Pb2Sn4TeSe5 (C2)

This crystal was derived from PbSn2Te3 (Immm) by replacing 83.3% of the Te by Se in an ordered pattern.

Structure relaxed by r2SCAN in our DFT code. Also run on that structure: the hybrid HSE06 (VASP) and the hybrid PBE0+SOC (our DFT code). Relaxed separately: PBEsol (our DFT code).

Computing times, on virtual CPUs of a shared AMD EPYC server
Method | k-points | One run
r2SCAN (our DFT code) | 4×4×4 | 2 min on 1 CPU
r2SCAN (VASP) | 4×4×4 | not given
PBEsol (our DFT code) | 4×4×4 | 72 s on 1 CPU
r2SCAN+rVV10 (VASP) | 4×4×4 | not given
MS-PBEl (VASP) | 4×4×4 | not given
PBE0+SOC (our DFT code) | 2×2×2 | 2.7 min on 4 CPUs
HSE06 (VASP) | 2×2×2 | not given
One run is the wall time to compute the 12-atom cell from scratch, at fixed geometry with those k-points, plus any analysis of its bands, orbitals and charges, which differs between methods.

PBE0 is a global hybrid on PBE. PBE0 typically makes a semiconductor's gap 0.5 eV too wide.

The crystal is monoclinic (C2). Its primitive cell in extended XYZ format, in Å:
12
Lattice="4.3087 6.131 0 4.3171 -6.1369 0 -2.1544 -3.0655 -6.6434" pbc="T T T"
Sn 2.244 -3.073 -2.253
Sn 6.386 -3.066 -2.253
Sn 4.316 -6.061 -4.554
Sn 4.314 -0.079 -4.554
Se 2.161 -6.135 -6.446
Se 2.156 -0.001 -6.505
Se 4.315 -3.07 -4.23
Se 6.469 -0.004 -2.243
Se 2.156 -0.001 -2.15
Te 0.002 -3.067 -4.292
Pb -0.02 -0.029 -0.19
Pb 4.333 0.026 -0.19

Sn has 5 Se at 2.86 to 3.28 and 1 Te at 3.03 to 3.15 Å.

Property | Method and value
Band gap (eV) | r2SCAN gives 0.06, HSE06 gives 0.22, PBEsol gives 0.00, PBE0+SOC gives 0.81
Formation energy (eV/atom) | r2SCAN gives −0.465, PBEsol gives −0.444
Volume per atom (Å³) | r2SCAN gives 29.29, PBEsol gives 27.74

The r2SCAN gap is so narrow that the bands may be crossed or inverted.

The polar vibrations of monochalcogenides of Ge, Sn or Pb are sensitive to the pseudopotential, the basis and, with a narrow gap or none, the k-mesh. Under one functional, two programs can differ on them by tens of cm⁻¹, and even on whether the cell is stable, so a difference between methods needn't come from the functional. At 0 K, PBEsol finds a vibration that is very soft or unstable. Its r2SCAN energy of mixing from PbSn2Te3 and PbSn2Se3 in the Immm structure is +5 meV/atom.